Relaxed structures: RbFe2Te3

One point defect at a time was put into RbFe2Te3: Fe vacancy; Te-on-Fe antisite; Rb vacancy. The perfect cell has 24 atoms. Its lattice was held, and the atoms relaxed.

RbFe2Te3 (Cmcm), spin-polarized, relaxed in PBEsol:
{"group": "Cmcm", "cell": {"a": 10.117, "b": 12.144, "c": 5.609}, "sites": [["Fe", "8e", 0.1345, 0.5, 0], ["Rb", "4c", 0, 0.1578, 0.75], ["Te", "4c", 0, 0.3704, 0.25], ["Te", "8g", 0.225, 0.1194, 0.25]]}

A neutral Fe vacancy in RbFe2Te3 (Cmcm), 24-atom cell, spin-polarized, relaxed in PBEsol:
23
Lattice="5.0585 6.0719 5.609 -5.0585 6.0719 5.609 5.0585 -6.0719 5.609" pbc="T T T"
Te 2.282 -1.379 4.178
Rb 0.05 1.896 4.21
Fe 1.342 6.005 5.63
Fe 3.648 -0.033 5.665
Te 5.099 -1.584 7.001
Rb 5.108 4.176 7.008
Te -2.777 7.451 7.04
Te 2.277 1.462 7.058
Te -0.096 4.614 7.08
Fe 3.721 0 8.413
Fe 6.445 0 8.413
Fe 1.439 6.072 8.413
Te -0.096 7.53 9.747
Te 2.277 -1.462 9.769
Te 7.85 -1.46 9.813
Te 5.099 1.584 9.826
Rb 0.002 1.975 9.833
Te 2.774 4.614 9.873
Fe 3.648 0.033 11.162
Fe 1.342 6.139 11.197
Te 7.833 1.458 12.562
Rb 5.06 4.096 12.602
Te 2.792 7.532 12.623

A neutral Te-on-Fe antisite in RbFe2Te3 (Cmcm), 24-atom cell, spin-polarized, relaxed in PBEsol:
24
Lattice="5.0585 6.0719 5.609 -5.0585 6.0719 5.609 5.0585 -6.0719 5.609" pbc="T T T"
Te 2.334 0 2.804
Rb -0.21 2.231 4.198
Te 2.619 -2.342 4.488
Te -2.779 4.761 4.499
Fe 3.66 -0.076 5.105
Fe 1.38 5.914 5.639
Fe -1.399 6.148 6.113
Te 2.28 1.311 6.719
Te 4.964 -1.453 6.848
Te 2.99 7.354 6.833
Rb 4.848 3.841 7.02
Te 0.146 4.455 7.182
Fe 3.577 0 8.413
Fe 6.304 0 8.413
Fe 1.611 6.072 8.413
Te 0.146 7.688 9.645
Te 7.772 -1.505 9.68
Rb 0.367 1.723 9.71
Te 4.964 1.453 9.979
Te 2.99 4.79 9.994
Fe 1.38 6.23 11.188
Te 2.619 2.342 12.339
Rb 5.426 4.349 12.726
Te 2.713 7.576 12.756

A neutral Rb vacancy in RbFe2Te3 (Cmcm), 24-atom cell, spin-polarized, relaxed in PBEsol:
23
Lattice="5.0585 6.0719 5.609 -5.0585 6.0719 5.609 5.0585 -6.0719 5.609" pbc="T T T"
Te 2.25 -1.359 4.207
Rb 0 1.896 4.207
Te -2.694 4.547 4.207
Te 2.694 4.547 4.206
Fe 3.685 0.048 5.618
Fe -1.336 6.031 5.617
Fe 1.337 6.031 5.617
Te 5.058 -1.592 6.936
Te -2.817 7.478 6.934
Te 2.816 7.479 6.935
Rb 5.058 4.228 6.959
Te 2.242 1.407 7.088
Te 0 4.48 7.086
Fe 3.721 -0.04 8.405
Fe 6.395 -0.041 8.405
Fe -1.374 6.12 8.405
Fe 1.374 6.12 8.404
Te 5.059 1.555 9.816
Te 2.808 4.712 9.815
Te 0 7.687 9.816
Fe 1.374 6.12 11.227
Rb 5.059 4.228 12.673
Te 2.817 7.478 12.697
